ZrTiRu2N4 (Pmmm)

This crystal was built from ZrTiV2N4 (Pmmm; itself made from ZrN by substitution) by replacing V by Ru.

r2SCAN: meta-GGA DFT (our DFT code), gave the structure
HSE06: hybrid DFT (our DFT code), at the r2SCAN geometry
PBEsol: plane-wave DFT (our DFT code), relaxed for itself
SevenNet-l3i5: machine-learned potential, relaxed for itself

Computing times, on virtual CPUs of a shared AMD EPYC server
Method | k-points | One run
r2SCAN (our DFT code) | 13×9×6 | 1.8 min on 1 CPU
r2SCAN (VASP) | 13×9×6 | not given
PBEsol (our DFT code) | 13×9×6 | 74 s on 1 CPU
MVS (VASP) | 13×9×6 | not given
r2SCAN (our DFT code, second run) | 13×9×6 | 72 s on 1 CPU
HSEsol (our DFT code) | 7×5×4 | 88 s on 2 CPUs
HSE06 (our DFT code) | 11×7×5 | 1.9 min on 8 CPUs
SevenNet-l3i5 | n/a | under 1 s on 1 CPU
One run is the wall time to compute the 8-atom cell from scratch, at fixed geometry with those k-points, plus any analysis of its bands, orbitals and charges, which differs between methods.

A machine-learned potential finds that this structure, once disturbed, distorts and gains at least 64 meV per atom. r2SCAN tends to overstate a metal's moments. HSE06 tends to make a metal's bands too wide and its moments too large, so a GGA is often nearer to measurement. The density of states is a broadened average over interpolated bands, and can be 20% or more from the value at the Fermi level itself. The spins were started parallel, and another order may lie lower.

Property | r2SCAN | HSE06 | PBEsol | SevenNet-l3i5
Formation energy (eV/atom) | −0.687 | n/a | −0.647 | −0.480
Spin moment per atom (μB) | 0.11 | 0.07 | 0.08 | n/a
Volume per atom (Å³) | 10.32 | n/a | 10.08 | 10.61
Bulk modulus (GPa) | n/a | n/a | 301 | n/a
Density of states at E_F (states/eV per atom) | 0.52 | 0.24 | 0.74 | n/a
Highest phonon at Γ (cm⁻¹) | n/a | n/a | 582 | 480

It has no band gap in r2SCAN, and the states at the Fermi level are mainly Ru d. It has none in HSE06 either.

At 0 K, PBEsol finds it unstable, with imaginary vibration at the zone centre (down to 192i cm⁻¹).

data_ZrTiRu2N4
_symmetry_space_group_name_H-M 'Pmmm'
_symmetry_Int_Tables_number 47
_cell_length_a 3.056
_cell_length_b 4.352
_cell_length_c 6.206
_cell_angle_alpha 90
_cell_angle_beta 90
_cell_angle_gamma 90
loop_
_atom_site_label
_atom_site_fract_x
_atom_site_fract_y
_atom_site_fract_z
N1 0 0 0.2665
N2 0.5 0.5 0.5
N3 0.5 0.5 0
Ti1 0.5 0 0.5
Ru1 0 0.5 0.2524
Zr1 0.5 0 0